Crystal record: SnPb2Sb2Te6 (R3m)

SnPb2Sb2Te6 was built from SnGe2Sb2Te6 (R3m; itself made from Ge3Sb2Te6 by substitution) by replacing Ge by Pb.

How was it computed?
VASP relaxed the cell in rev-vdW-DF2, with PBE PAW potentials (Sn_d, Sb, Te, Pb_d), a 500 eV cutoff, Gaussian smearing of 0.1 eV.

Computing times, on virtual CPUs of a shared server
Method | k-points | One run
rev-vdW-DF2 (VASP) | 8×8×8 | 5.6 min on 16 CPUs
r2SCAN (VASP) | 8×8×8 | 24 min on 6 CPUs
One run is the wall time to compute the 11-atom cell from scratch, at fixed geometry with those k-points, plus any analysis of its bands, orbitals and charges, which differs between methods.

The density of states is a broadened average over interpolated bands, and can be 20% or more from the value at the Fermi level itself.

Where are the atoms?
Trigonal, R3m (No. 160, hexagonal axes), with a = 4.439 Å, c = 65.242 Å
Pb 3a (0, 0, 0.5391), 3a (0, 0, 0.2690)
Sn 3a (0, 0, 0.3582)
Sb 3a (0, 0, 0.0847), 3a (0, 0, 0.8098)
Te 3a (0, 0, 0.4480), 3a (0, 0, 0.7263), 3a (0, 0, 0.8982), 3a (0, 0, 0.0012), 3a (0, 0, 0.1689), 3a (0, 0, 0.6277)

What does the calculation predict?
Property | rev-vdW-DF2
Formation energy (eV/atom) | −0.212
Volume per atom (Å³) | 33.74
Density of states within 0.4 eV of E_F (states/eV per atom) | 0.24

It has no band gap in rev-vdW-DF2, and the states at the Fermi level are mainly Te p and Sb p.